Relaxed structures: Pb5Mg2Se2Te5

Biaxial strain was applied to Pb5Mg2Se2Te5 in the (0001) plane. Positive strain is tensile. Indices refer to the conventional cell of the ordered crystal (R3m). The atoms and the rest of the lattice relaxed, so that the only stress is the imposed one.

Pb5Mg2Se2Te5 (R3m), relaxed in HSE06 (VASP):
{"group": "R3m", "cell": {"a": 4.405, "c": 76.197}, "sites": [["Mg", "3a", 0, 0, 0.0736], ["Mg", "3a", 0, 0, 0.5016], ["Pb", "3a", 0, 0, 0.21], ["Pb", "3a", 0, 0, 0.3593], ["Pb", "3a", 0, 0, 0.641], ["Pb", "3a", 0, 0, 0.7875], ["Pb", "3a", 0, 0, 0.9285], ["Se", "3a", 0, 0, 0.2844], ["Se", "3a", 0, 0, 0.8526], ["Te", "3a", 0, 0, 0.1467], ["Te", "3a", 0, 0, 0.4274], ["Te", "3a", 0, 0, 0.5689], ["Te", "3a", 0, 0, 0.7187], ["Te", "3a", 0, 0, 0.9999]]}

Pb5Mg2Se2Te5 (R3m), +0.5% biaxial strain in the (0001) plane, relaxed in HSE06 (VASP):
{"group": "R3m", "cell": {"a": 4.427, "c": 75.833}, "sites": [["Mg", "3a", 0, 0, 0.4984], ["Mg", "3a", 0, 0, 0.9264], ["Pb", "3a", 0, 0, 0.0715], ["Pb", "3a", 0, 0, 0.2125], ["Pb", "3a", 0, 0, 0.359], ["Pb", "3a", 0, 0, 0.6407], ["Pb", "3a", 0, 0, 0.79], ["Se", "3a", 0, 0, 0.1474], ["Se", "3a", 0, 0, 0.7156], ["Te", "3a", 0, 0, 0.0001], ["Te", "3a", 0, 0, 0.2813], ["Te", "3a", 0, 0, 0.4311], ["Te", "3a", 0, 0, 0.5726], ["Te", "3a", 0, 0, 0.8532]]}

Pb5Mg2Se2Te5 (R3m), +0.5% biaxial strain in the (0001) plane, relaxed in PBEsol (VASP):
{"group": "R3m", "cell": {"a": 4.395, "c": 74.988}, "sites": [["Mg", "3a", 0, 0, 0.4983], ["Mg", "3a", 0, 0, 0.9266], ["Pb", "3a", 0, 0, 0.0715], ["Pb", "3a", 0, 0, 0.2125], ["Pb", "3a", 0, 0, 0.3593], ["Pb", "3a", 0, 0, 0.641], ["Pb", "3a", 0, 0, 0.7899], ["Se", "3a", 0, 0, 0.1472], ["Se", "3a", 0, 0, 0.7156], ["Te", "3a", 0, 0, 0.0003], ["Te", "3a", 0, 0, 0.2814], ["Te", "3a", 0, 0, 0.4309], ["Te", "3a", 0, 0, 0.5725], ["Te", "3a", 0, 0, 0.8531]]}

Pb5Mg2Se2Te5 (R3m), +0.5% biaxial strain in the (0001) plane, relaxed in r2SCAN (VASP):
{"group": "R3m", "cell": {"a": 4.438, "c": 76.201}, "sites": [["Mg", "3a", 0, 0, 0.4984], ["Mg", "3a", 0, 0, 0.9265], ["Pb", "3a", 0, 0, 0.0714], ["Pb", "3a", 0, 0, 0.2125], ["Pb", "3a", 0, 0, 0.3591], ["Pb", "3a", 0, 0, 0.6408], ["Pb", "3a", 0, 0, 0.7899], ["Se", "3a", 0, 0, 0.1473], ["Se", "3a", 0, 0, 0.7156], ["Te", "3a", 0, 0, 0.0003], ["Te", "3a", 0, 0, 0.2814], ["Te", "3a", 0, 0, 0.431], ["Te", "3a", 0, 0, 0.5726], ["Te", "3a", 0, 0, 0.8532]]}

Pb5Mg2Se2Te5 (R3m), +1% biaxial strain in the (0001) plane, relaxed in HSE06 (VASP):
{"group": "R3m", "cell": {"a": 4.449, "c": 75.465}, "sites": [["Mg", "3a", 0, 0, 0.0735], ["Mg", "3a", 0, 0, 0.5016], ["Pb", "3a", 0, 0, 0.21], ["Pb", "3a", 0, 0, 0.3593], ["Pb", "3a", 0, 0, 0.6409], ["Pb", "3a", 0, 0, 0.7875], ["Pb", "3a", 0, 0, 0.9285], ["Se", "3a", 0, 0, 0.2844], ["Se", "3a", 0, 0, 0.8527], ["Te", "3a", 0, 0, 0.1468], ["Te", "3a", 0, 0, 0.4274], ["Te", "3a", 0, 0, 0.5689], ["Te", "3a", 0, 0, 0.7187], ["Te", "3a", 0, 0, 0.9999]]}

Pb5Mg2Se2Te5 (R3m), +1% biaxial strain in the (0001) plane, relaxed in PBEsol (VASP):
{"group": "R3m", "cell": {"a": 4.417, "c": 74.587}, "sites": [["Mg", "3a", 0, 0, 0.0734], ["Mg", "3a", 0, 0, 0.5018], ["Pb", "3a", 0, 0, 0.2101], ["Pb", "3a", 0, 0, 0.359], ["Pb", "3a", 0, 0, 0.6407], ["Pb", "3a", 0, 0, 0.7875], ["Pb", "3a", 0, 0, 0.9285], ["Se", "3a", 0, 0, 0.2844], ["Se", "3a", 0, 0, 0.8528], ["Te", "3a", 0, 0, 0.1469], ["Te", "3a", 0, 0, 0.4276], ["Te", "3a", 0, 0, 0.5691], ["Te", "3a", 0, 0, 0.7186], ["Te", "3a", 0, 0, 0.9997]]}

Pb5Mg2Se2Te5 (R3m), +1% biaxial strain in the (0001) plane, relaxed in r2SCAN (VASP):
{"group": "R3m", "cell": {"a": 4.46, "c": 75.835}, "sites": [["Mg", "3a", 0, 0, 0.4984], ["Mg", "3a", 0, 0, 0.9265], ["Pb", "3a", 0, 0, 0.0714], ["Pb", "3a", 0, 0, 0.2125], ["Pb", "3a", 0, 0, 0.3591], ["Pb", "3a", 0, 0, 0.6409], ["Pb", "3a", 0, 0, 0.7899], ["Se", "3a", 0, 0, 0.1473], ["Se", "3a", 0, 0, 0.7156], ["Te", "3a", 0, 0, 0.0003], ["Te", "3a", 0, 0, 0.2814], ["Te", "3a", 0, 0, 0.431], ["Te", "3a", 0, 0, 0.5726], ["Te", "3a", 0, 0, 0.8531]]}

Pb5Mg2Se2Te5 (R3m), +1.5% biaxial strain in the (0001) plane, relaxed in HSE06 (VASP):
{"group": "R3m", "cell": {"a": 4.471, "c": 75.097}, "sites": [["Mg", "3a", 0, 0, 0.4985], ["Mg", "3a", 0, 0, 0.9265], ["Pb", "3a", 0, 0, 0.0715], ["Pb", "3a", 0, 0, 0.2125], ["Pb", "3a", 0, 0, 0.3591], ["Pb", "3a", 0, 0, 0.6408], ["Pb", "3a", 0, 0, 0.79], ["Se", "3a", 0, 0, 0.1473], ["Se", "3a", 0, 0, 0.7156], ["Te", "3a", 0, 0, 0.0001], ["Te", "3a", 0, 0, 0.2813], ["Te", "3a", 0, 0, 0.4311], ["Te", "3a", 0, 0, 0.5725], ["Te", "3a", 0, 0, 0.8532]]}

Pb5Mg2Se2Te5 (R3m), +1.5% biaxial strain in the (0001) plane, relaxed in PBEsol (VASP):
{"group": "R3m", "cell": {"a": 4.439, "c": 74.185}, "sites": [["Mg", "3a", 0, 0, 0.4983], ["Mg", "3a", 0, 0, 0.9266], ["Pb", "3a", 0, 0, 0.0715], ["Pb", "3a", 0, 0, 0.2125], ["Pb", "3a", 0, 0, 0.3593], ["Pb", "3a", 0, 0, 0.6411], ["Pb", "3a", 0, 0, 0.7899], ["Se", "3a", 0, 0, 0.1472], ["Se", "3a", 0, 0, 0.7156], ["Te", "3a", 0, 0, 0.0003], ["Te", "3a", 0, 0, 0.2814], ["Te", "3a", 0, 0, 0.4309], ["Te", "3a", 0, 0, 0.5724], ["Te", "3a", 0, 0, 0.853]]}

Pb5Mg2Se2Te5 (R3m), +1.5% biaxial strain in the (0001) plane, relaxed in r2SCAN (VASP):
{"group": "R3m", "cell": {"a": 4.482, "c": 75.467}, "sites": [["Mg", "3a", 0, 0, 0.4984], ["Mg", "3a", 0, 0, 0.9265], ["Pb", "3a", 0, 0, 0.0714], ["Pb", "3a", 0, 0, 0.2125], ["Pb", "3a", 0, 0, 0.3592], ["Pb", "3a", 0, 0, 0.6409], ["Pb", "3a", 0, 0, 0.7899], ["Se", "3a", 0, 0, 0.1472], ["Se", "3a", 0, 0, 0.7156], ["Te", "3a", 0, 0, 0.0003], ["Te", "3a", 0, 0, 0.2814], ["Te", "3a", 0, 0, 0.431], ["Te", "3a", 0, 0, 0.5726], ["Te", "3a", 0, 0, 0.8531]]}

Pb5Mg2Se2Te5 (R3m), +1.5% biaxial strain in the (0001) plane, other dimensions held, relaxed in HSE06 (VASP):
{"group": "R3m", "cell": {"a": 4.471, "c": 76.198}, "sites": [["Mg", "3a", 0, 0, 0.4983], ["Mg", "3a", 0, 0, 0.9264], ["Pb", "3a", 0, 0, 0.0714], ["Pb", "3a", 0, 0, 0.2125], ["Pb", "3a", 0, 0, 0.3589], ["Pb", "3a", 0, 0, 0.6407], ["Pb", "3a", 0, 0, 0.7898], ["Se", "3a", 0, 0, 0.1474], ["Se", "3a", 0, 0, 0.7157], ["Te", "3a", 0, 0, 0.0003], ["Te", "3a", 0, 0, 0.2815], ["Te", "3a", 0, 0, 0.4311], ["Te", "3a", 0, 0, 0.5727], ["Te", "3a", 0, 0, 0.8534]]}

Pb5Mg2Se2Te5 (R3m), +1.5% biaxial strain in the (0001) plane, other dimensions held, relaxed in PBEsol (VASP):
{"group": "R3m", "cell": {"a": 4.439, "c": 75.385}, "sites": [["Mg", "3a", 0, 0, 0.4982], ["Mg", "3a", 0, 0, 0.9266], ["Pb", "3a", 0, 0, 0.0715], ["Pb", "3a", 0, 0, 0.2125], ["Pb", "3a", 0, 0, 0.3593], ["Pb", "3a", 0, 0, 0.641], ["Pb", "3a", 0, 0, 0.7898], ["Se", "3a", 0, 0, 0.1471], ["Se", "3a", 0, 0, 0.7156], ["Te", "3a", 0, 0, 0.0003], ["Te", "3a", 0, 0, 0.2815], ["Te", "3a", 0, 0, 0.4309], ["Te", "3a", 0, 0, 0.5725], ["Te", "3a", 0, 0, 0.8531]]}

Pb5Mg2Se2Te5 (R3m), +1.5% biaxial strain in the (0001) plane, other dimensions held, relaxed in r2SCAN (VASP):
{"group": "R3m", "cell": {"a": 4.482, "c": 76.568}, "sites": [["Mg", "3a", 0, 0, 0.4983], ["Mg", "3a", 0, 0, 0.9264], ["Pb", "3a", 0, 0, 0.0714], ["Pb", "3a", 0, 0, 0.2125], ["Pb", "3a", 0, 0, 0.359], ["Pb", "3a", 0, 0, 0.6408], ["Pb", "3a", 0, 0, 0.7897], ["Se", "3a", 0, 0, 0.1473], ["Se", "3a", 0, 0, 0.7157], ["Te", "3a", 0, 0, 0.0003], ["Te", "3a", 0, 0, 0.2815], ["Te", "3a", 0, 0, 0.431], ["Te", "3a", 0, 0, 0.5727], ["Te", "3a", 0, 0, 0.8533]]}
